Crystal record: Au2CdSiSe2Te2 (Fmm2)

Au2CdSiSe2Te2 was built from Cu2CdSiSe2Te2 (Fmm2) by replacing Cu by Au.

The geometry is from PBEsol (VASP, 520 eV cutoff) under symmetry constraints. Values from the hybrid HSE06 (VASP), the machine-learned potential MACE-MPA-0 and r2SCAN (GPAW) follow a separate relaxation.

Computing times, on virtual CPUs of a shared Intel Xeon server
Method | k-points | One run
PBEsol (VASP) | 5×5×5 | not given
r2SCAN (GPAW) | 5×5×5 | 5.6 min on 4 CPUs
HSE06 (VASP) | 3×3×3 | not given
r2SCAN50 (VASP) | 3×3×3 | not given
MACE-MPA-0 | n/a | under 1 s on 1 CPU
One run is the wall time to compute the 8-atom cell from scratch, at fixed geometry with those k-points, plus any analysis of its bands, orbitals and charges, which differs between methods. Semilocal runs correct the energies, forces and stresses of HSE06 (VASP) and r2SCAN50 (VASP) for a coarse k-mesh, and a single run's time leaves them out.

A machine-learned potential finds that this structure, once disturbed, distorts and gains at least 40 meV per atom. Spin-orbit coupling is left out of the properties listed below, though the crystal holds Te. The HSE06 k-mesh is coarse, which can put its gap about 0.1 eV off.

The crystal is orthorhombic, Fmm2 (No. 42), with a = 8.574 Å, b = 8.684 Å, c = 11.798 Å. Its sites are Si 4a (0, 0, 0.7290); Au 8b (1/4, 1/4, 0.4985); Se 8d (0.277, 0, 0.1147); Cd 4a (0, 0, 0.2304); Te 8c (0, 0.270, 0.3617). Cd has 2 Se at 2.74 and 2 Te at 2.81 Å; Si has 2 Se at 2.34 and 2 Te at 2.54 Å.

Property | Method and value
Band gap (eV) | PBEsol gives 0.00, HSE06 gives 0.33, r2SCAN gives 0.00
Formation energy (eV/atom) | PBEsol gives −0.120, HSE06 gives −0.242, MACE-MPA-0 gives −0.188, r2SCAN gives −0.205
Volume per atom (Å³) | PBEsol gives 27.45, HSE06 gives 28.02, MACE-MPA-0 gives 28.95, r2SCAN gives 28.12
Harmonic-mean electron mass (m_e) | HSE06 gives 0.051
Highest TO phonon at Γ (cm⁻¹) | PBEsol gives 349, MACE-MPA-0 gives 305, r2SCAN gives 356

It has no band gap in PBEsol.

At 0 K, PBEsol finds a vibration that is very soft or unstable.